Relaxed structures: Fe2O3

In Fe2O3, a fraction x of the Fe atoms was replaced by V. Every composition used one cell of 10 atoms with 4 of these sites, and the atoms and the lattice relaxed.

Fe2O3 (R-3c), spin-polarized, relaxed in r2SCAN (VASP) (doubtful: the run may have ended in a false, metastable or unconverged electronic or spin state):
{"group": "R-3c", "cell": {"a": 4.793, "c": 13.137}, "sites": [["Fe", "12c", 0, 0, 0.1524], ["O", "18e", 0, 0.3083, 0.75]]}

V2O3 (R-3c), spin-polarized, relaxed in BEEF-vdW (VASP):
{"group": "R-3c", "cell": {"a": 5.013, "c": 14.195}, "sites": [["O", "18e", 0, 0.314, 0.25], ["V", "12c", 0, 0, 0.1524]]}
